Relaxed structures: Al2NP

In Al2NP, every Al atom was replaced by Ga or In. Each began in the structure of Al2NP, and the atoms and the lattice relaxed within its symmetry.

Al2NP (P-6m2), unstable to distortion according to a learned potential, relaxed in PBE+D3(BJ) (VASP):
{"group": "P-6m2", "cell": {"a": 3.604, "c": 6.838}, "sites": [["Al", "1e", "2/3", "1/3", 0], ["Al", "1f", "2/3", "1/3", 0.5], ["N", "1b", 0, 0, 0.5], ["P", "1c", "1/3", "2/3", 0]]}

Ga2NP (P-6m2), unstable to distortion according to a learned potential, relaxed in PBE+D3(BJ) (VASP):
{"group": "P-6m2", "cell": {"a": 3.622, "c": 6.879}, "sites": [["Ga", "1e", "2/3", "1/3", 0], ["Ga", "1f", "2/3", "1/3", 0.5], ["N", "1b", 0, 0, 0.5], ["P", "1c", "1/3", "2/3", 0]]}

In2NP (P-6m2), unstable to distortion according to a learned potential, relaxed in PBE+D3(BJ) (VASP):
{"group": "P-6m2", "cell": {"a": 3.977, "c": 7.093}, "sites": [["In", "1e", "2/3", "1/3", 0], ["In", "1f", "2/3", "1/3", 0.5], ["N", "1b", 0, 0, 0.5], ["P", "1c", "1/3", "2/3", 0]]}

Ga2NP (P-6m2), held on the lattice of Al2NP, relaxed in PBE+D3(BJ) (VASP):
{"group": "P-6m2", "cell": {"a": 3.604, "c": 6.842}, "sites": [["Ga", "1e", "2/3", "1/3", 0], ["Ga", "1f", "2/3", "1/3", 0.5], ["N", "1b", 0, 0, 0.5], ["P", "1c", "1/3", "2/3", 0]]}
